Orthorhombic KCdFeF6 from first principles

The starting structure is that of CsMnFeF6 (Imma), with Cs replaced by K, and Mn replaced by Cd.

Method
VASP relaxed the atoms and the lattice in PBE+U, with PBE PAW potentials (F, K_sv, Fe_pv, Cd), a 520 eV cutoff, Gaussian smearing of 0.05 eV, U = 5.3 eV on Fe d and 4×4×4 k-points along the computed cell's own vectors. r2SCAN was run once at that geometry, with no U, from the same starting spins. The spins are collinear and spin–orbit coupling is left out, so no moment has an orbital part. An atom's moment is the part within a sphere round it, so the atoms' moments needn't add up to the cell's. In a test, such moments on V to Ni lay typically 0.2 to 0.4 μB from measured ordered moments. In a test, a search of spin orders like the one below ended with antiparallel spins for three in four known antiferromagnets, and with parallel ones for seven in eight ferromagnets.

Computing times, on virtual CPUs of a shared server
Method | k-points | Work | Runs | Total CPU time
PBE+U (VASP) | 4×4×4 | 1 cell of 18 atoms, relaxed | 7 | 4 h
r2SCAN (VASP) | 4×4×4 | 1 cell of 18 atoms, fixed geometry | 1 | 76 min
A total includes any relaxation, mostly from another method's geometry, and further runs for band edges, spin states, other properties or references, whose cells and meshes can differ.

A machine-learned potential finds that the relaxed structure, once disturbed, distorts and gains about 26 meV per atom or more. The PBE+U formation energy is against the pure elements, each relaxed by the same method but with no U on Fe. It includes the fitted corrections of Wang et al. (2021) that the Materials Project uses: −0.462 eV for each F and −2.256 eV for each Fe. In a test on known compounds, such values lay typically 0.05 eV per atom from measured enthalpies, and over 0.18 in one case of ten. It doesn't show whether the crystal is stable against other compounds.

Structure
The crystal is orthorhombic (Imma). Its 18-atom cell in JSON:
{"lattice_angstrom": [[-3.7464, 3.8682, 5.3121], [3.7464, -3.8682, 5.3121], [3.7464, 3.8682, -5.3121]], "species": ["F", "F", "F", "F", "F", "F", "F", "F", "F", "F", "F", "F", "K", "K", "Fe", "Fe", "Cd", "Cd"], "fractional": [[0.7576, 0.0076, 0.75], [0.39, 0.64, 0.75], [0.8628, 0.687, 0.8077], [0.3793, 0.0551, 0.6923], [0.8628, 0.0551, 0.1758], [0.3793, 0.687, 0.3242], [0.2424, 0.9924, 0.25], [0.61, 0.36, 0.25], [0.1372, 0.313, 0.1923], [0.6207, 0.9449, 0.3077], [0.1372, 0.9449, 0.8242], [0.6207, 0.313, 0.6758], [0.8736, 0.6236, 0.25], [0.1264, 0.3764, 0.75], [0.5, 0.0, 0.5], [0.0, 0.0, 0.0], [0.5, 0.0, 0.0], [0.5, 0.5, 0.5]]}

Spin moments in μB, in the same order of atoms:
PBE+U: 0.00 0.00 −0.08 0.08 −0.08 0.08 0.00 0.00 −0.08 0.08 −0.08 0.08 0.00 0.00 4.41 −4.41 0.00 0.00
r2SCAN: 0.00 0.00 −0.10 0.10 −0.10 0.10 0.00 0.00 −0.10 0.10 −0.10 0.10 0.00 0.00 4.26 −4.26 0.00 0.00

Results
Net spin moment of the 18-atom cell: PBE+U gives 0.00 μB, r2SCAN gives 0.00 μB
Formation energy: PBE+U gives −2.707 eV/atom
Volume: PBE+U gives 17.11 Å³ per atom

In PBE+U the state given has antiparallel spins that cancel, and a gap at the computed k-points. Its spins started with sizes of 5 μB on Fe. The crystal was first relaxed from a start with parallel spins, and one other pattern of signs was then tried at that geometry. That lay 47 meV per atom of Fe below the first state, so it was relaxed in its turn and is the one given. The first had parallel spins, with a net moment of 10.00 μB for this cell. An order that wasn't tried may lie lower. The relaxation kept the symmetry of the atoms and their starting spins. Any distortions of under 0.02 Å were then averaged out.